Relaxed structures: MgZnGe2O6

In MgZnGe2O6, one Zn atom in 4 was replaced by Ag, In or Bi. All runs used one cell of 40 atoms, in which the atoms and the lattice relaxed.

Ag substituting for Zn in MgZnGe2O6 (R3), 1 in 4, spin-polarized, relaxed in PBEsol:
{"group": "R3", "cell": {"a": 9.975, "c": 13.971}, "sites": [["Ag", "3a", 0, 0, 0.6378], ["Ge", "3a", 0, 0, 0.1544], ["Ge", "3a", 0, 0, 0.8481], ["Ge", "9b", 0.0007, 0.4994, 0.1544], ["Ge", "9b", 0.0018, 0.5009, 0.8418], ["Mg", "3a", 0, 0, 0.359], ["Mg", "9b", 0.1674, 0.8321, 0.6919], ["O", "9b", 0.0071, 0.691, 0.579], ["O", "9b", 0.0084, 0.2013, 0.5768], ["O", "9b", 0.0143, 0.157, 0.2442], ["O", "9b", 0.019, 0.3447, 0.0893], ["O", "9b", 0.02, 0.8454, 0.0912], ["O", "9b", 0.1556, 0.6748, 0.0922], ["O", "9b", 0.1593, 0.152, 0.7636], ["O", "9b", 0.174, 0.0226, 0.9135], ["Zn", "9b", 0.167, 0.8325, 0.9624]]}

In substituting for Zn in MgZnGe2O6 (R3), 1 in 4, relaxed in PBEsol:
{"group": "R3", "cell": {"a": 10.04, "c": 13.975}, "sites": [["Ge", "3a", 0, 0, 0.1555], ["Ge", "3a", 0, 0, 0.8502], ["Ge", "9b", 0.0024, 0.5014, 0.842], ["Ge", "9b", 0.1666, 0.833, 0.4867], ["In", "3a", 0, 0, 0.6375], ["Mg", "3a", 0, 0, 0.3588], ["Mg", "9b", 0.1703, 0.3424, 0.693], ["O", "9b", 0.0081, 0.1967, 0.5787], ["O", "9b", 0.0083, 0.6911, 0.5785], ["O", "9b", 0.0152, 0.1577, 0.245], ["O", "9b", 0.0195, 0.345, 0.0911], ["O", "9b", 0.0211, 0.847, 0.0916], ["O", "9b", 0.1561, 0.6753, 0.0922], ["O", "9b", 0.1563, 0.1495, 0.7597], ["O", "9b", 0.1749, 0.0228, 0.9128], ["Zn", "9b", 0.1673, 0.8314, 0.9614]]}

Bi substituting for Zn in MgZnGe2O6 (R3), 1 in 4, relaxed in PBEsol:
{"group": "R3", "cell": {"a": 10.109, "c": 14.076}, "sites": [["Bi", "3a", 0, 0, 0.6285], ["Ge", "3a", 0, 0, 0.1559], ["Ge", "3a", 0, 0, 0.8493], ["Ge", "9b", 0.0048, 0.5019, 0.8409], ["Ge", "9b", 0.1663, 0.3351, 0.4873], ["Mg", "3a", 0, 0, 0.3585], ["Mg", "9b", 0.1716, 0.3469, 0.6936], ["O", "9b", 0.0076, 0.6926, 0.5797], ["O", "9b", 0.008, 0.214, 0.5799], ["O", "9b", 0.0135, 0.1557, 0.2441], ["O", "9b", 0.02, 0.345, 0.0902], ["O", "9b", 0.022, 0.8479, 0.0915], ["O", "9b", 0.158, 0.1528, 0.7616], ["O", "9b", 0.1596, 0.6737, 0.0974], ["O", "9b", 0.1718, 0.0219, 0.9121], ["Zn", "9b", 0.1669, 0.8318, 0.9577]]}
